Crystal record: BaPb2O3 (Imma)

BaPb2O3 was built from BaSn2O3 (Imma) by replacing Sn by Pb.

Structure relaxed by HSE06 in our DFT code. Also run on that structure: LAK (VASP). Relaxed separately: r2SCAN (our DFT code) and the machine-learned potential SevenNet-l3i5.

Computing times, on virtual CPUs of a shared AMD EPYC server
Method | k-points | One run
HSE06 (our DFT code) | 5×5×5 | 47 s on 6 CPUs
HSE06 (VASP) | 3×3×3 | not given
r2SCAN (our DFT code) | 5×5×5 | 64 s on 1 CPU
LAK (VASP) | 5×5×5 | not given
DSH (our DFT code) | 3×3×3 | 44 s on 2 CPUs
SevenNet-l3i5 | n/a | under 1 s on 1 CPU
One run is the wall time to compute the 12-atom cell from scratch, at fixed geometry with those k-points, plus any analysis of its bands, orbitals and charges, which differs between methods. One run of DSH (our DFT code) leaves out the run for its permittivity. Semilocal runs correct the energies, forces and stresses of HSE06 (VASP) for a coarse k-mesh, and a single run's time leaves them out.

A machine-learned potential finds that this structure, once disturbed, distorts and gains at least 5 meV per atom. Spin-orbit coupling is left out of the properties listed below, though the crystal holds Pb.

{"space_group": "Imma (No. 74)", "abc_angstrom": [6.244, 8.041, 11.135], "angles": [90, 90, 90], "sites": [["O", "4e", 0, 0.25, 0.309], ["O", "8f", 0.2648, 0, 0], ["Pb", "8h", 0, 0.0139, 0.6476], ["Ba", "4e", 0, 0.25, 0.0672]]}

Ba has 5 O at 2.69 to 2.71 Å; Pb has 3 O at 2.18 to 2.21 Å.

Property | Method and value
Band gap (eV) | HSE06 gives 2.21, r2SCAN gives 1.85, LAK gives 1.75
Formation energy (eV/atom) | HSE06 gives −1.607, r2SCAN gives −1.794, SevenNet-l3i5 gives −1.636
Volume per atom (Å³) | HSE06 gives 23.30, r2SCAN gives 23.14, SevenNet-l3i5 gives 24.44
Harmonic-mean electron mass (m_e) | LAK gives 0.626
Harmonic-mean hole mass (m_e) | r2SCAN gives 0.76, LAK gives 0.75
Highest TO phonon at Γ (cm⁻¹) | SevenNet-l3i5 gives 471

In HSE06 the gap is nearly direct. HLE16 in the program VASP disagrees on the harmonic-mean electron mass, giving 1.119 m_e.

At 0 K, PBEsol in our DFT code finds it unstable against strain.